Computed properties of TaCuTe5 (Cmcm)

TaCuTe5 was modelled from TaNiTe5 (Cmcm) by replacing Ni by Cu.

How was it computed?
Our DFT code relaxed the cell in r2SCAN+rVV10, with our DFT code's soft PAW datasets, plane waves to 500 eV, Gaussian smearing of 0.1 eV. That geometry also served for the hybrid HSE06 (our DFT code). A copy was also relaxed with rVV10 (our DFT code) and BEEF-vdW (VASP).

Computing times, on virtual CPUs of a shared AMD EPYC server
Method | k-points | One run
r2SCAN+rVV10 (our DFT code) | 9×9×2 | 2.1 min on 2 CPUs
rVV10 (our DFT code) | 9×9×2 | 94 s on 2 CPUs
BEEF-vdW (VASP) | 9×9×2 | not given
r2SCAN (our DFT code) | 9×9×2 | 91 s on 2 CPUs
HSE06 (our DFT code) | 9×9×2 | 95 s on 16 CPUs
One run is the wall time to compute the 14-atom cell from scratch, at fixed geometry with those k-points, plus any analysis of its bands, orbitals and charges, which differs between methods.

HSE06 tends to make a metal's bands too wide and its moments too large, so a GGA is often nearer to measurement. BEEF-vdW is a GGA with nonlocal correlation for dispersion forces, fitted with surface chemistry in mind. The density of states is a broadened average over interpolated bands, and can be 20% or more from the value at the Fermi level itself.

What does the calculation predict?
Property | r2SCAN+rVV10 | HSE06 | rVV10 | BEEF-vdW
Formation energy (eV/atom) | −0.218 | n/a | −0.121 | −0.156
Volume per atom (Å³) | 27.62 | n/a | 28.74 | 29.49
Bulk modulus (GPa) | 30 | n/a | 30 | n/a
Density of states within 0.4 eV of E_F (states/eV per atom) | 0.39 | 0.35 | 0.44 | 0.43
Shear modulus (GPa) | 13 | n/a | 10 | n/a
Highest phonon at Γ (cm⁻¹) | n/a | n/a | 183 | n/a

It has no band gap in r2SCAN+rVV10, and the states at the Fermi level are mainly Te p. It has none in HSE06 either.

What is known of its stability?
At 0 K, rVV10 finds no imaginary vibration at the zone centre.

Where are the atoms?
The crystal is orthorhombic (Cmcm). Its primitive cell in extended XYZ format, in Å:
14
Lattice="-3.7091 0 0 -1.8546 6.8361 0 0 0 -15.2518" pbc="T T T"
Cu 0 0 0
Cu 0 0 -7.626
Te -1.855 4.614 -11.439
Te -3.709 2.222 -3.813
Te -3.709 1.423 -12.99
Te -1.855 5.413 -2.262
Te -1.855 5.413 -5.364
Te -3.709 1.423 -9.888
Te -3.709 5.391 -14.014
Te -1.855 1.445 -1.237
Te -1.855 1.445 -6.389
Te -3.709 5.391 -8.863
Ta -3.709 6.764 -11.439
Ta -1.855 0.072 -3.813